Relaxed structures: InAl2N2As

In InAl2N2As, one N atom in 12 (site 1 of 4) was replaced by C, P or S. All runs used one cell of 36 atoms, in which the atoms and the lattice relaxed.

InAl2N2As (Cm), relaxed in r2SCAN:
{"group": "Cm", "cell": {"a": 13.014, "b": 3.511, "c": 8.527, "beta": 105.62}, "sites": [["Al", "2a", 0.055, 0.5, 0.062], ["Al", "2a", 0.0944, 0.5, 0.7425], ["Al", "2a", 0.2354, 0, 0.4232], ["Al", "2a", 0.4083, 0.5, 0.8031], ["As", "2a", 0.0654, 0, 0.2444], ["As", "2a", 0.2373, 0.5, 0.6091], ["In", "2a", 0.28, 0, 0.0449], ["In", "2a", 0.4363, 0.5, 0.4206], ["N", "2a", 0.0181, 0, 0.692], ["N", "2a", 0.1716, 0.5, 0.9668], ["N", "2a", 0.3414, 0, 0.3173], ["N", "2a", 0.417, 0, 0.9142]]}

InAl2N2As (Cm), relaxed in PBEsol:
{"group": "Cm", "cell": {"a": 13.064, "b": 3.485, "c": 8.539, "beta": 105.72}, "sites": [["Al", "2a", 0.0553, 0.5, 0.061], ["Al", "2a", 0.0931, 0.5, 0.742], ["Al", "2a", 0.2367, 0, 0.4216], ["Al", "2a", 0.408, 0.5, 0.804], ["As", "2a", 0.0658, 0, 0.2471], ["As", "2a", 0.2367, 0.5, 0.6102], ["In", "2a", 0.28, 0, 0.0441], ["In", "2a", 0.4365, 0.5, 0.4214], ["N", "2a", 0.0171, 0, 0.6916], ["N", "2a", 0.1717, 0.5, 0.9663], ["N", "2a", 0.3424, 0, 0.3156], ["N", "2a", 0.4166, 0, 0.9151]]}

InAl2N2As (Cm), relaxed in HSE06:
{"group": "Cm", "cell": {"a": 12.959, "b": 3.52, "c": 8.495, "beta": 105.72}, "sites": [["Al", "2a", 0.0552, 0.5, 0.0621], ["Al", "2a", 0.0943, 0.5, 0.7429], ["Al", "2a", 0.2355, 0, 0.4232], ["Al", "2a", 0.4079, 0.5, 0.8034], ["As", "2a", 0.0646, 0, 0.2434], ["As", "2a", 0.2367, 0.5, 0.6079], ["In", "2a", 0.2803, 0, 0.045], ["In", "2a", 0.436, 0.5, 0.4208], ["N", "2a", 0.0178, 0, 0.6917], ["N", "2a", 0.1731, 0.5, 0.9678], ["N", "2a", 0.3422, 0, 0.3175], ["N", "2a", 0.4162, 0, 0.9143]]}

InAl2N2As (Cm), relaxed in HSE03:
{"group": "Cm", "cell": {"a": 12.98, "b": 3.52, "c": 8.505, "beta": 105.69}, "sites": [["Al", "2a", 0.0551, 0.5, 0.062], ["Al", "2a", 0.0942, 0.5, 0.7428], ["Al", "2a", 0.2357, 0, 0.4233], ["Al", "2a", 0.4081, 0.5, 0.8034], ["As", "2a", 0.065, 0, 0.2438], ["As", "2a", 0.2369, 0.5, 0.6083], ["In", "2a", 0.2801, 0, 0.0448], ["In", "2a", 0.436, 0.5, 0.4206], ["N", "2a", 0.0178, 0, 0.6917], ["N", "2a", 0.1727, 0.5, 0.9675], ["N", "2a", 0.342, 0, 0.3173], ["N", "2a", 0.4164, 0, 0.9144]]}

C substituting for N (site 1 of 4) in InAl2N2As (Cm), 1 in 12, relaxed in r2SCAN:
36
Lattice="-6.5795 -5.1899 0.079 6.5795 -5.1899 -0.079 -2.2222 0 8.2825" pbc="T T T"
In 3.559 -6.92 0.311
In 3.593 -3.456 0.332
In -2.986 -5.194 0.411
Al 0.592 -8.649 0.463
Al 0.592 -5.19 0.463
Al 0.578 -1.73 0.502
As 0.323 -6.92 2.016
As -6.26 -5.177 2.139
As 0.32 -3.473 2.06
N -2.786 -8.638 2.624
N -2.786 -5.202 2.624
N -2.788 -1.73 2.636
Al 2.17 -6.92 3.422
In 4.798 -5.177 3.431
Al 2.194 -3.436 3.431
In -1.732 -6.92 3.546
Al -4.386 -5.214 3.51
In -1.782 -3.473 3.51
As 1.796 -5.174 5.011
As -4.857 -6.92 5.123
As -4.783 -3.476 5.09
C -1.29 -6.92 5.697
N -1.312 -3.438 5.732
N -7.892 -5.212 5.811
Al -0.402 -8.664 6.122
Al -0.402 -5.176 6.122
Al -0.436 -1.73 6.146
Al 3.592 -5.187 6.591
Al -2.998 -6.92 6.661
Al -2.988 -3.462 6.67
N -3.161 -8.669 7.624
N -3.161 -5.171 7.624
N -3.132 -1.73 7.607
N 0.109 -5.16 7.977
N -6.498 -6.92 8.067
N -6.47 -3.49 8.056

C substituting for N (site 1 of 4) in InAl2N2As (Cm), 1 in 12, relaxed in PBEsol:
36
Lattice="-6.5846 -5.1751 0.0863 6.5846 -5.1751 -0.0863 -2.2332 0 8.2718" pbc="T T T"
In 3.572 -6.9 0.301
In 3.603 -3.445 0.325
In -2.982 -5.18 0.411
Al 0.599 -8.623 0.456
Al 0.599 -5.177 0.456
Al 0.583 -1.725 0.501
As 0.309 -6.9 2.023
As 0.311 -3.467 2.068
As -6.274 -5.158 2.154
N -2.777 -8.611 2.615
N -2.777 -5.189 2.615
N -2.78 -1.725 2.625
Al 2.177 -6.9 3.404
In 4.795 -5.163 3.426
Al 2.203 -3.423 3.419
In -1.743 -6.9 3.548
Al -4.382 -5.202 3.505
In -1.79 -3.462 3.513
As 1.781 -5.16 5
As -4.876 -6.9 5.124
As -4.803 -3.465 5.086
C -1.304 -6.9 5.689
N -1.327 -3.429 5.722
N -7.911 -5.196 5.809
Al -0.415 -8.642 6.11
Al -0.415 -5.159 6.11
Al -0.451 -1.725 6.136
Al 3.579 -5.172 6.581
Al -3.015 -6.9 6.661
Al -3.006 -3.453 6.667
N -3.181 -8.642 7.617
N -3.181 -5.158 7.617
N -3.15 -1.725 7.601
N 0.114 -5.145 7.965
N -6.501 -6.9 8.065
N -6.471 -3.48 8.052

C substituting for N (site 1 of 4) in InAl2N2As (Cm), 1 in 12, relaxed in HSE06:
36
Lattice="-6.5706 -5.1852 0.084 6.5706 -5.1852 -0.084 -2.2257 0 8.2628" pbc="T T T"
In 3.554 -6.914 0.306
In 3.588 -3.453 0.327
In -2.983 -5.189 0.411
Al 0.594 -8.641 0.458
Al 0.594 -5.187 0.458
Al 0.58 -1.728 0.499
As 0.319 -6.914 2.012
As -6.253 -5.171 2.14
As 0.318 -3.471 2.056
N -2.773 -8.631 2.616
N -2.773 -5.196 2.616
N -2.776 -1.728 2.629
Al 2.173 -6.914 3.403
In 4.789 -5.173 3.418
Al 2.198 -3.432 3.413
In -1.735 -6.914 3.537
Al -4.372 -5.21 3.497
In -1.781 -3.469 3.502
As 1.782 -5.168 4.994
As -4.861 -6.914 5.112
As -4.789 -3.474 5.078
C -1.299 -6.914 5.683
N -1.322 -3.435 5.714
N -7.893 -5.207 5.798
Al -0.414 -8.656 6.11
Al -0.414 -5.172 6.11
Al -0.449 -1.728 6.134
Al 3.578 -5.183 6.575
Al -3.002 -6.914 6.652
Al -2.993 -3.46 6.659
N -3.171 -8.662 7.612
N -3.171 -5.166 7.612
N -3.141 -1.728 7.594
N 0.114 -5.156 7.961
N -6.457 -3.486 8.045
N -6.486 -6.914 8.055

C substituting for N (site 1 of 4) in InAl2N2As (Cm), 1 in 12, relaxed in HSE03:
36
Lattice="-6.5775 -5.1874 0.0833 6.5775 -5.1874 -0.0833 -2.227 0 8.2706" pbc="T T T"
In 3.557 -6.917 0.306
In 3.591 -3.455 0.328
In -2.987 -5.191 0.411
Al 0.595 -8.644 0.458
Al 0.595 -5.189 0.458
Al 0.581 -1.729 0.499
As 0.321 -6.917 2.015
As -6.258 -5.174 2.142
As 0.319 -3.472 2.059
N -2.777 -8.635 2.618
N -2.777 -5.198 2.618
N -2.779 -1.729 2.631
Al 2.176 -6.917 3.407
In 4.794 -5.175 3.422
Al 2.201 -3.434 3.418
In -1.737 -6.917 3.541
Al -4.376 -5.212 3.501
In -1.783 -3.471 3.505
As 1.785 -5.171 5.001
As -4.864 -6.917 5.118
As -4.792 -3.475 5.084
C -1.299 -6.917 5.688
N -1.323 -3.436 5.72
N -7.9 -5.209 5.803
Al -0.414 -8.66 6.116
Al -0.414 -5.173 6.116
Al -0.449 -1.729 6.14
Al 3.583 -5.185 6.582
Al -3.004 -6.917 6.659
Al -2.994 -3.461 6.665
N -3.172 -8.665 7.619
N -3.172 -5.168 7.619
N -3.142 -1.729 7.601
N 0.113 -5.158 7.968
N -6.493 -6.917 8.061
N -6.465 -3.488 8.051

P substituting for N (site 1 of 4) in InAl2N2As (Cm), 1 in 12, relaxed in r2SCAN:
36
Lattice="-6.5749 -5.3605 0.0553 6.5749 -5.3605 -0.0553 -2.1907 0 8.282" pbc="T T T"
In 3.534 -7.147 0.328
In -3.025 -5.361 0.424
In 3.55 -3.574 0.369
Al 0.575 -8.959 0.468
Al 0.575 -5.335 0.468
Al 0.549 -1.787 0.562
As 0.425 -7.147 1.91
As 0.326 -3.598 2.042
As -6.249 -5.337 2.098
N -2.807 -8.95 2.603
N -2.807 -5.345 2.603
N -2.796 -1.787 2.652
In -1.753 -7.147 3.183
In 4.781 -5.359 3.426
Al 2.155 -7.147 3.491
Al -4.392 -5.397 3.544
In -1.794 -3.575 3.481
Al 2.183 -3.537 3.488
As 1.897 -5.331 4.991
As -4.678 -3.603 5.046
As -4.862 -7.147 5.084
P -1.193 -7.147 5.601
N -7.848 -5.44 5.826
N -1.273 -3.495 5.771
Al -0.21 -9.238 6.159
Al -0.21 -5.057 6.159
Al -0.409 -1.787 6.177
Al 3.614 -5.37 6.645
Al -2.961 -3.565 6.7
Al -3.174 -7.147 6.782
N -3.172 -8.962 7.64
N -3.172 -5.332 7.64
N -3.117 -1.787 7.62
N 0.155 -5.292 8
N -6.47 -7.147 8.082
N -6.42 -3.642 8.055

P substituting for N (site 1 of 4) in InAl2N2As (Cm), 1 in 12, relaxed in PBEsol:
36
Lattice="-6.5875 -5.3353 0.0621 6.5875 -5.3353 -0.0621 -2.2034 0 8.282" pbc="T T T"
In 3.545 -7.114 0.321
In -3.027 -5.337 0.425
In 3.561 -3.555 0.363
Al 0.582 -8.921 0.454
Al 0.582 -5.306 0.454
Al 0.555 -1.778 0.556
As 0.417 -7.114 1.915
As -6.264 -5.309 2.119
As 0.324 -3.584 2.057
N -2.798 -8.91 2.596
N -2.798 -5.317 2.596
N -2.791 -1.778 2.644
In -1.756 -7.114 3.191
In 4.788 -5.337 3.428
Al 2.167 -7.114 3.472
Al -4.387 -5.375 3.538
In -1.799 -3.556 3.49
Al 2.201 -3.517 3.475
As 1.884 -5.307 4.99
As -4.886 -7.114 5.096
As -4.704 -3.585 5.052
P -1.208 -7.114 5.608
N -7.885 -5.416 5.826
N -1.297 -3.476 5.764
Al -0.224 -9.201 6.155
Al -0.224 -5.026 6.155
Al -0.431 -1.778 6.175
Al 3.605 -5.345 6.648
Al -2.982 -3.547 6.71
Al -3.194 -7.114 6.799
N -3.196 -8.924 7.644
N -3.196 -5.304 7.644
N -3.138 -1.778 7.625
N 0.155 -5.268 7.998
N -6.483 -7.114 8.087
N -6.432 -3.625 8.06

P substituting for N (site 1 of 4) in InAl2N2As (Cm), 1 in 12, relaxed in HSE06:
36
Lattice="-6.5651 -5.3556 0.0581 6.5651 -5.3556 -0.0581 -2.1911 0 8.2635" pbc="T T T"
In 3.528 -7.141 0.324
In -3.021 -5.355 0.426
In 3.544 -3.571 0.368
Al 0.577 -8.95 0.459
Al 0.577 -5.332 0.459
Al 0.551 -1.785 0.557
As 0.417 -7.141 1.904
As 0.325 -3.597 2.037
As -6.24 -5.329 2.095
N -2.794 -8.941 2.595
N -2.794 -5.341 2.595
N -2.786 -1.785 2.645
In -1.755 -7.141 3.183
In 4.771 -5.354 3.414
Al 2.155 -7.141 3.476
Al -4.378 -5.393 3.533
In -1.794 -3.571 3.472
Al 2.187 -3.533 3.475
As 1.886 -5.325 4.976
As -4.679 -3.601 5.034
As -4.859 -7.141 5.073
P -1.194 -7.141 5.597
N -7.846 -5.435 5.81
N -1.281 -3.491 5.752
Al -0.216 -9.234 6.148
Al -0.216 -5.048 6.148
Al -0.418 -1.785 6.165
Al 3.601 -5.365 6.632
Al -2.964 -3.561 6.69
Al -3.175 -7.141 6.775
N -3.181 -8.955 7.628
N -3.181 -5.326 7.628
N -3.125 -1.785 7.609
N 0.162 -5.288 7.984
N -6.403 -3.638 8.043
N -6.453 -7.141 8.069

P substituting for N (site 1 of 4) in InAl2N2As (Cm), 1 in 12, relaxed in HSE03:
36
Lattice="-6.5704 -5.3601 0.0576 6.5704 -5.3601 -0.0576 -2.1921 0 8.2701" pbc="T T T"
In 3.53 -7.147 0.324
In -3.024 -5.36 0.425
In 3.546 -3.574 0.368
Al 0.577 -8.958 0.459
Al 0.577 -5.336 0.459
Al 0.551 -1.787 0.557
As 0.418 -7.147 1.905
As 0.326 -3.6 2.039
As -6.244 -5.334 2.096
N -2.796 -8.948 2.597
N -2.796 -5.346 2.597
N -2.789 -1.787 2.647
In -1.756 -7.147 3.186
In 4.775 -5.359 3.417
Al 2.157 -7.147 3.479
Al -4.381 -5.397 3.536
In -1.796 -3.574 3.474
Al 2.189 -3.536 3.479
As 1.889 -5.331 4.98
As -4.682 -3.603 5.038
As -4.862 -7.147 5.077
P -1.193 -7.147 5.602
N -7.851 -5.44 5.815
N -1.281 -3.494 5.758
Al -0.216 -9.242 6.153
Al -0.216 -5.052 6.153
Al -0.418 -1.787 6.171
Al 3.606 -5.37 6.637
Al -2.965 -3.564 6.695
Al -3.176 -7.147 6.781
N -3.182 -8.963 7.633
N -3.182 -5.331 7.633
N -3.126 -1.787 7.614
N 0.161 -5.292 7.99
N -6.409 -3.641 8.048
N -6.459 -7.147 8.074

S substituting for N (site 1 of 4) in InAl2N2As (Cm), 1 in 12, relaxed in r2SCAN:
36
Lattice="-6.5927 -5.3683 0.0497 6.5927 -5.3683 -0.0497 -2.1892 0 8.3091" pbc="T T T"
In 3.546 -7.158 0.344
In -3.061 -5.371 0.422
In 3.532 -3.577 0.372
Al 0.576 -8.981 0.487
Al 0.576 -5.335 0.487
Al 0.561 -1.789 0.547
As 0.457 -7.158 1.942
As 0.349 -3.59 2.046
As -6.244 -5.357 2.095
N -2.808 -8.983 2.629
N -2.808 -5.333 2.629
N -2.8 -1.789 2.681
In -1.782 -7.158 3.082
In 4.818 -5.387 3.424
Al 2.18 -7.158 3.538
In -1.774 -3.56 3.474
Al 2.19 -3.561 3.516
Al -4.402 -5.386 3.566
As 1.877 -5.345 5.04
As -4.843 -7.158 5.096
As -4.716 -3.602 5.09
S -1.227 -7.158 5.604
N -7.872 -5.444 5.823
N -1.279 -3.503 5.774
Al -0.207 -9.3 6.2
Al -0.207 -5.016 6.2
Al -0.412 -1.789 6.192
Al 3.639 -5.383 6.674
Al -2.954 -3.564 6.724
Al -3.199 -7.158 6.835
N -3.134 -8.956 7.649
N -3.134 -5.359 7.649
N -3.089 -1.789 7.632
N 0.129 -5.304 8.013
N -6.488 -7.158 8.082
N -6.463 -3.643 8.063

S substituting for N (site 1 of 4) in InAl2N2As (Cm), 1 in 12, relaxed in PBEsol:
36
Lattice="-6.583 -5.3652 0.0546 6.583 -5.3652 -0.0546 -2.1923 0 8.2893" pbc="T T T"
In 3.547 -7.154 0.336
In -3.048 -5.369 0.419
In 3.535 -3.573 0.364
Al 0.579 -8.98 0.48
Al 0.579 -5.327 0.48
Al 0.561 -1.788 0.549
As 0.45 -7.154 1.931
As 0.339 -3.589 2.047
As -6.244 -5.353 2.102
N -2.792 -8.976 2.614
N -2.792 -5.331 2.614
N -2.787 -1.788 2.66
In -1.777 -7.154 3.086
In 4.804 -5.384 3.419
Al 2.18 -7.154 3.516
In -1.779 -3.558 3.474
Al 2.194 -3.555 3.5
Al -4.389 -5.387 3.554
As 1.867 -5.344 5.019
As -4.847 -7.154 5.087
As -4.716 -3.598 5.073
S -1.229 -7.154 5.6
N -7.876 -5.445 5.813
N -1.293 -3.497 5.759
Al -0.214 -9.299 6.181
Al -0.214 -5.009 6.181
Al -0.424 -1.788 6.175
Al 3.617 -5.38 6.666
Al -2.966 -3.562 6.72
Al -3.208 -7.154 6.831
N -3.148 -8.956 7.632
N -3.148 -5.351 7.632
N -3.109 -1.788 7.621
N 0.141 -5.306 7.997
N -6.471 -7.154 8.071
N -6.442 -3.636 8.051

S substituting for N (site 1 of 4) in InAl2N2As (Cm), 1 in 12, relaxed in HSE06:
36
Lattice="-6.5827 -5.3641 0.0502 6.5827 -5.3641 -0.0502 -2.1867 0 8.294" pbc="T T T"
In 3.54 -7.152 0.341
In -3.056 -5.367 0.422
In 3.526 -3.573 0.372
Al 0.577 -8.976 0.479
Al 0.577 -5.329 0.479
Al 0.562 -1.788 0.541
As 0.451 -7.152 1.935
As 0.347 -3.587 2.043
As -6.235 -5.354 2.093
N -2.794 -8.973 2.619
N -2.794 -5.331 2.619
N -2.79 -1.788 2.668
In -1.779 -7.152 3.086
In 4.807 -5.383 3.417
Al 2.181 -7.152 3.522
In -1.776 -3.557 3.467
Al 2.196 -3.557 3.503
Al -4.387 -5.383 3.553
As 1.871 -5.341 5.027
As -4.836 -7.152 5.086
As -4.712 -3.599 5.077
S -1.227 -7.152 5.601
N -7.868 -5.442 5.809
N -1.285 -3.498 5.759
Al -0.211 -9.299 6.192
Al -0.211 -5.005 6.192
Al -0.419 -1.788 6.183
Al 3.629 -5.379 6.667
Al -2.953 -3.561 6.718
Al -3.198 -7.152 6.831
N -3.14 -8.95 7.641
N -3.14 -5.354 7.641
N -3.101 -1.788 7.627
N 0.141 -5.301 8.002
N -6.468 -7.152 8.07
N -6.442 -3.639 8.052

S substituting for N (site 1 of 4) in InAl2N2As (Cm), 1 in 12, relaxed in HSE03:
36
Lattice="-6.5883 -5.3677 0.0497 6.5883 -5.3677 -0.0497 -2.1878 0 8.3004" pbc="T T T"
In 3.542 -7.157 0.341
In -3.06 -5.371 0.422
In 3.529 -3.575 0.372
Al 0.577 -8.982 0.48
Al 0.577 -5.332 0.48
Al 0.562 -1.789 0.541
As 0.453 -7.157 1.937
As 0.348 -3.589 2.045
As -6.24 -5.357 2.094
N -2.797 -8.979 2.621
N -2.797 -5.335 2.621
N -2.793 -1.789 2.67
In -1.78 -7.157 3.088
In 4.811 -5.387 3.42
Al 2.183 -7.157 3.526
In -1.777 -3.56 3.469
Al 2.198 -3.56 3.507
Al -4.39 -5.387 3.556
As 1.874 -5.345 5.032
As -4.84 -7.157 5.09
As -4.715 -3.602 5.082
S -1.226 -7.157 5.605
N -7.873 -5.446 5.815
N -1.285 -3.5 5.765
Al -0.211 -9.306 6.197
Al -0.211 -5.008 6.197
Al -0.419 -1.789 6.188
Al 3.634 -5.383 6.673
Al -2.954 -3.563 6.723
Al -3.199 -7.157 6.836
N -3.141 -8.956 7.646
N -3.141 -5.358 7.646
N -3.101 -1.789 7.632
N 0.14 -5.304 8.007
N -6.475 -7.157 8.075
N -6.448 -3.642 8.057
